Relaxed structures: NiCo2S4

The amount of As in NiCo2S4 was varied, by putting it in place of one S atom in cells of 28 and 14 atoms. In each cell the atoms and the lattice relaxed.

As substituting for S in NiCo2S4 (Fd-3m), 6.25% As, relaxed in PBEsol:
28
Lattice="0 4.593 4.593 -0.0284 4.6254 -4.6254 -9.2143 0.0284 -0.0284" pbc="T T T"
S -3.572 3.57 -3.57
S -5.691 5.682 -3.563
S -8.036 3.505 -3.505
Co -5.841 3.466 -3.466
S -1.257 5.878 -3.377
Ni -2.333 2.337 -2.337
Ni -6.868 6.864 -2.271
S -7.954 1.259 -1.259
Co -8.062 3.452 -1.326
S -3.378 5.86 -1.267
S -1.257 7.97 -1.285
Co -5.727 1.154 -1.154
S -5.857 3.365 -1.248
Co -1.168 5.743 -1.15
S -3.52 1.084 -1.084
S -1.066 3.53 -1.078
S -8.158 5.668 -1.075
S -5.691 8.156 -1.089
Ni -0.035 0.036 -0.036
Ni -4.641 4.638 -0.045
As -8.121 3.545 1.048
Co -3.449 1.189 1.133
Co -1.253 3.459 1.134
S -1.066 5.671 1.063
Co -8.062 5.919 1.141
S -3.452 3.394 1.199
S -5.857 5.841 1.228
Co -3.449 3.46 3.404

As substituting for S in NiCo2S4 (Fd-3m), 12.5% As, relaxed in PBEsol:
14
Lattice="0 4.5825 4.5825 -0.0678 4.6508 -4.6508 -4.5829 -4.5827 0.0002" pbc="T T T"
Ni -2.28 2.28 -2.28
Co -3.427 -1.156 -1.341
Co -1.166 5.749 -1.166
S -3.534 1.07 -1.07
S -1.07 3.534 -1.07
Ni -0.056 0.056 -0.056
S -1.07 5.653 1.049
As -3.521 -1.061 1.061
S -3.51 3.51 1.073
Co -3.427 1.341 1.156
Co -1.341 3.426 1.156
S -1.232 1.231 1.269
S -3.314 1.231 3.351
S -1.232 3.314 3.351
